Relaxed structures: Zn3Pb2SiCl18

In a sheet of Zn3Pb2SiCl18, every Zn atom was replaced by Mg, Cd or Hg. Each began in the structure of Zn3Pb2SiCl18, and the atoms and the in-plane lattice relaxed within its symmetry.

A sheet of Zn3Pb2SiCl18, relaxed in PBEsol+D3(BJ) (SIESTA):
24
Lattice="0.0087 10.633 0 -9.2128 -5.309 0 0 0 15.8051" pbc="T T F"
Cl -6.834 2.505 6.414
Cl -6.415 6.127 6.414
Cl -0.548 9.987 6.414
Cl -6.732 -0.863 6.457
Cl -3.525 0.95 6.457
Cl -3.549 7.899 6.457
Cl -0.64 2.856 6.586
Cl -3.341 4.447 6.586
Cl -0.613 5.992 6.586
Pb -4.605 -0.882 7.901
Zn -7.781 0.83 7.903
Zn -1.534 1.012 7.903
Pb -7.67 4.437 7.904
Si -1.531 4.432 7.903
Zn -4.492 6.144 7.903
Cl -8.934 -0.865 9.219
Cl -2.425 2.858 9.219
Cl -2.447 5.993 9.219
Cl -8.756 -4.362 9.348
Cl -8.72 2.587 9.348
Cl -5.543 4.452 9.348
Cl -5.444 -2.813 9.391
Cl -2.513 -0.644 9.391
Cl -5.857 0.81 9.391

A sheet of Mg3Pb2SiCl18, relaxed in r2SCAN (VASP):
24
Lattice="0.009 10.9469 0 -9.4848 -5.4657 0 0 0 15.9209" pbc="T T F"
Cl -6.844 -0.849 6.532
Cl -3.638 0.883 6.532
Cl -7.093 2.637 6.48
Cl -6.626 6.229 6.48
Cl -3.732 8.188 6.532
Cl -0.485 10.303 6.48
Cl -0.708 2.977 6.662
Cl -3.384 4.603 6.662
Cl -0.637 6.107 6.662
Pb -7.897 4.568 7.947
Pb -4.741 -0.908 7.974
Mg -8.013 0.854 7.96
Mg -1.579 1.044 7.96
Si -1.576 4.562 7.96
Mg -4.622 6.324 7.96
Cl -9.253 -0.865 9.259
Cl -2.447 2.978 9.259
Cl -2.513 6.109 9.259
Cl -9.005 -4.586 9.388
Cl -5.547 -2.838 9.441
Cl -2.667 -0.642 9.441
Cl -6.009 0.755 9.441
Cl -8.9 2.719 9.388
Cl -5.794 4.623 9.388

A sheet of Mg3Pb2SiCl18, relaxed in PBEsol (VASP):
24
Lattice="0.0089 10.9119 0 -9.4544 -5.4482 0 0 0 15.9209" pbc="T T F"
Cl -6.823 -0.839 6.527
Cl -3.619 0.877 6.527
Cl -7.074 2.627 6.48
Cl -6.601 6.207 6.48
Cl -3.726 8.157 6.527
Cl -0.484 10.274 6.48
Cl -0.703 2.969 6.66
Cl -3.373 4.586 6.66
Cl -0.638 6.089 6.66
Pb -7.871 4.553 7.949
Pb -4.726 -0.905 7.972
Mg -7.987 0.851 7.96
Mg -1.574 1.041 7.96
Si -1.571 4.548 7.96
Mg -4.607 6.304 7.96
Cl -9.224 -0.865 9.261
Cl -2.442 2.97 9.261
Cl -2.502 6.091 9.261
Cl -8.984 -4.574 9.394
Cl -5.526 -2.831 9.441
Cl -2.658 -0.636 9.441
Cl -5.993 0.75 9.441
Cl -8.865 2.705 9.394
Cl -5.774 4.616 9.394

A sheet of Mg3Pb2SiCl18, relaxed in PBEsol+D3(BJ) (SIESTA):
24
Lattice="0.0088 10.769 0 -9.3306 -5.3769 0 0 0 15.9209" pbc="T T F"
Cl -6.783 -0.875 6.501
Cl -3.588 0.932 6.501
Cl -6.913 2.573 6.461
Cl -6.533 6.194 6.461
Cl -3.612 8.031 6.501
Cl -0.528 10.09 6.461
Cl -0.646 2.92 6.641
Cl -3.361 4.489 6.641
Cl -0.645 6.056 6.641
Pb -4.664 -0.894 7.965
Mg -7.881 0.841 7.96
Mg -1.554 1.025 7.96
Pb -7.768 4.493 7.956
Si -1.551 4.488 7.96
Mg -4.548 6.222 7.96
Cl -9.071 -0.89 9.28
Cl -2.458 2.921 9.28
Cl -2.454 6.057 9.28
Cl -8.849 -4.448 9.42
Cl -8.815 2.651 9.42
Cl -5.649 4.508 9.42
Cl -5.522 -2.813 9.46
Cl -2.573 -0.677 9.46
Cl -5.897 0.809 9.46

A sheet of Cd3Pb2SiCl18, relaxed in r2SCAN (VASP):
24
Lattice="0.0092 11.2904 0 -9.7824 -5.6372 0 0 0 16.059" pbc="T T F"
Cl -7.277 2.821 6.514
Cl -6.941 6.408 6.514
Cl -0.433 10.542 6.514
Cl -6.976 -0.931 6.587
Cl -3.841 0.866 6.587
Cl -3.843 8.544 6.587
Cl -0.727 3.145 6.715
Cl -3.427 4.708 6.715
Cl -0.724 6.264 6.715
Cd -8.241 0.894 8.03
Cd -1.629 1.05 8.03
Pb -8.144 4.711 8.002
Si -1.626 4.706 8.03
Cd -4.79 6.536 8.03
Pb -4.89 -0.937 8.057
Cl -9.607 -0.933 9.344
Cl -2.527 3.147 9.344
Cl -2.525 6.266 9.344
Cl -9.199 -4.774 9.472
Cl -5.76 -2.826 9.545
Cl -2.818 -0.746 9.545
Cl -6.09 0.762 9.545
Cl -9.185 2.903 9.472
Cl -6.058 4.714 9.472

A sheet of Cd3Pb2SiCl18, relaxed in PBEsol (VASP):
24
Lattice="0.0092 11.2314 0 -9.7313 -5.6077 0 0 0 16.059" pbc="T T F"
Cl -7.251 2.796 6.515
Cl -6.89 6.369 6.515
Cl -0.433 10.503 6.515
Cl -6.945 -0.916 6.588
Cl -3.809 0.862 6.588
Cl -3.829 8.489 6.588
Cl -0.725 3.125 6.715
Cl -3.412 4.686 6.715
Cl -0.716 6.232 6.715
Cd -8.199 0.888 8.03
Cd -1.62 1.046 8.03
Pb -8.102 4.686 8.003
Si -1.617 4.681 8.03
Cd -4.763 6.501 8.03
Pb -4.864 -0.932 8.056
Cl -9.554 -0.924 9.344
Cl -2.512 3.126 9.344
Cl -2.516 6.234 9.344
Cl -9.163 -4.749 9.471
Cl -5.718 -2.821 9.544
Cl -2.801 -0.727 9.544
Cl -6.073 0.752 9.544
Cl -9.131 2.878 9.471
Cl -6.021 4.699 9.471

A sheet of Cd3Pb2SiCl18, relaxed in PBEsol+D3(BJ) (SIESTA):
24
Lattice="0.009 11.0315 0 -9.5581 -5.5079 0 0 0 16.059" pbc="T T F"
Cl -7.041 2.725 6.497
Cl -6.79 6.336 6.497
Cl -0.484 10.256 6.497
Cl -6.879 -0.961 6.563
Cl -3.766 0.928 6.563
Cl -3.678 8.319 6.563
Cl -0.656 3.055 6.696
Cl -3.391 4.561 6.696
Cl -0.719 6.177 6.696
Pb -4.778 -0.915 8.046
Cd -8.05 0.874 8.03
Cd -1.591 1.023 8.03
Pb -7.958 4.603 8.013
Si -1.589 4.598 8.03
Cd -4.682 6.387 8.03
Cl -9.344 -0.95 9.363
Cl -2.524 3.056 9.363
Cl -2.456 6.179 9.363
Cl -8.975 -4.584 9.496
Cl -9.051 2.807 9.496
Cl -5.856 4.554 9.496
Cl -5.697 -2.792 9.562
Cl -2.693 -0.774 9.562
Cl -5.942 0.819 9.562

A sheet of Hg3Pb2SiCl18, relaxed in r2SCAN (VASP):
24
Lattice="0.0093 11.4153 0 -9.8906 -5.6996 0 0 0 16.101" pbc="T T F"
Cl -7.351 2.884 6.531
Cl -7.049 6.467 6.531
Cl -0.412 10.638 6.531
Cl -7.028 -0.97 6.6
Cl -3.921 0.869 6.6
Cl -3.873 8.674 6.6
Cl -0.739 3.205 6.732
Cl -3.441 4.751 6.732
Cl -0.751 6.317 6.732
Pb -8.234 4.763 8.032
Pb -4.944 -0.947 8.069
Hg -8.325 0.908 8.051
Hg -1.647 1.053 8.051
Si -1.644 4.758 8.051
Hg -4.85 6.613 8.051
Cl -9.737 -0.952 9.369
Cl -2.551 3.207 9.369
Cl -2.534 6.319 9.369
Cl -9.264 -4.834 9.501
Cl -9.299 2.971 9.501
Cl -6.15 4.737 9.501
Cl -5.83 -2.825 9.57
Cl -2.875 -0.776 9.57
Cl -6.127 0.759 9.57

A sheet of Hg3Pb2SiCl18, relaxed in PBEsol (VASP):
24
Lattice="0.0093 11.3575 0 -9.8405 -5.6707 0 0 0 16.101" pbc="T T F"
Cl -7.33 2.859 6.534
Cl -6.996 6.426 6.534
Cl -0.412 10.602 6.534
Cl -6.999 -0.95 6.6
Cl -3.885 0.863 6.6
Cl -3.863 8.617 6.6
Cl -0.739 3.184 6.731
Cl -3.425 4.732 6.731
Cl -0.742 6.284 6.731
Pb -8.193 4.739 8.035
Pb -4.919 -0.942 8.066
Hg -8.285 0.902 8.051
Hg -1.638 1.051 8.051
Si -1.635 4.734 8.051
Hg -4.823 6.577 8.051
Cl -9.686 -0.941 9.37
Cl -2.534 3.186 9.37
Cl -2.527 6.286 9.37
Cl -9.233 -4.811 9.501
Cl -9.243 2.943 9.501
Cl -6.112 4.728 9.501
Cl -5.785 -2.821 9.567
Cl -2.859 -0.753 9.567
Cl -6.112 0.747 9.567

A sheet of Hg3Pb2SiCl18, relaxed in PBEsol+D3(BJ) (SIESTA):
24
Lattice="0.0091 11.1247 0 -9.6388 -5.5545 0 0 0 16.101" pbc="T T F"
Cl -7.088 2.779 6.51
Cl -6.88 6.385 6.51
Cl -0.468 10.316 6.51
Cl -6.915 -1.002 6.577
Cl -3.837 0.932 6.577
Cl -3.692 8.425 6.577
Cl -0.66 3.104 6.709
Cl -3.4 4.588 6.709
Cl -0.745 6.219 6.709
Pb -8.025 4.642 8.037
Pb -4.818 -0.923 8.064
Hg -8.111 0.886 8.051
Hg -1.605 1.024 8.051
Si -1.602 4.637 8.051
Hg -4.729 6.445 8.051
Cl -9.442 -0.97 9.392
Cl -2.546 3.105 9.392
Cl -2.456 6.22 9.392
Cl -9.011 -4.626 9.524
Cl -9.144 2.867 9.524
Cl -5.928 4.56 9.524
Cl -5.758 -2.785 9.591
Cl -2.736 -0.806 9.591
Cl -5.96 0.822 9.591

A sheet of Cd3Pb2SiCl18, held on the lattice of Zn3Pb2SiCl18, relaxed in r2SCAN (VASP):
24
Lattice="0.0089 10.8324 0 -9.3855 -5.4085 0 0 0 15.8051" pbc="T T F"
Cl -6.735 -0.936 6.394
Cl -3.701 0.889 6.394
Cl -6.861 2.723 6.375
Cl -6.734 6.243 6.375
Cl -3.629 8.182 6.394
Cl -0.461 10.002 6.375
Cl -0.628 2.994 6.573
Cl -3.343 4.469 6.573
Cl -0.708 6.082 6.573
Pb -4.691 -0.899 7.897
Cd -7.876 0.875 7.903
Cd -1.563 0.973 7.903
Pb -7.814 4.52 7.908
Si -1.56 4.515 7.903
Cd -4.626 6.288 7.903
Cl -9.162 -0.943 9.233
Cl -2.494 2.995 9.233
Cl -2.409 6.083 9.233
Cl -8.81 -4.523 9.411
Cl -5.647 -2.694 9.43
Cl -2.659 -0.829 9.43
Cl -5.768 0.826 9.43
Cl -8.87 2.77 9.411
Cl -5.77 4.48 9.411

A sheet of Cd3Pb2SiCl18, held on the lattice of Zn3Pb2SiCl18, relaxed in PBEsol (VASP):
24
Lattice="0.0088 10.7752 0 -9.336 -5.3799 0 0 0 15.8051" pbc="T T F"
Cl -6.708 -0.932 6.401
Cl -3.679 0.892 6.401
Cl -6.831 2.697 6.375
Cl -6.685 6.211 6.375
Cl -3.604 8.132 6.401
Cl -0.466 9.96 6.375
Cl -0.623 2.975 6.572
Cl -3.328 4.445 6.572
Cl -0.703 6.053 6.572
Pb -4.667 -0.894 7.902
Cd -7.837 0.869 7.903
Cd -1.554 0.97 7.903
Pb -7.773 4.496 7.903
Si -1.552 4.491 7.903
Cd -4.599 6.254 7.903
Cl -9.111 -0.938 9.233
Cl -2.483 2.977 9.233
Cl -2.397 6.054 9.233
Cl -8.766 -4.491 9.404
Cl -5.611 -2.692 9.43
Cl -2.637 -0.813 9.43
Cl -5.751 0.823 9.43
Cl -8.829 2.749 9.404
Cl -5.732 4.455 9.404

A sheet of Cd3Pb2SiCl18, held on the lattice of Zn3Pb2SiCl18, relaxed in PBEsol+D3(BJ) (SIESTA):
24
Lattice="0.0087 10.6333 0 -9.2131 -5.3091 0 0 0 15.8051" pbc="T T F"
Cl -6.665 -0.942 6.356
Cl -3.627 0.932 6.356
Cl -6.667 2.653 6.366
Cl -6.627 6.197 6.366
Cl -3.515 7.997 6.356
Cl -0.504 9.769 6.366
Cl -0.571 2.922 6.555
Cl -3.319 4.355 6.555
Cl -0.704 6.018 6.555
Pb -4.605 -0.882 7.88
Cd -7.728 0.861 7.903
Cd -1.534 0.951 7.903
Pb -7.67 4.437 7.926
Si -1.531 4.432 7.903
Cd -4.545 6.175 7.903
Cl -8.957 -0.957 9.25
Cl -2.494 2.924 9.25
Cl -2.356 6.02 9.25
Cl -8.654 -4.381 9.449
Cl -5.611 -2.665 9.439
Cl -2.559 -0.862 9.439
Cl -5.646 0.88 9.439
Cl -8.755 2.684 9.449
Cl -5.61 4.374 9.449
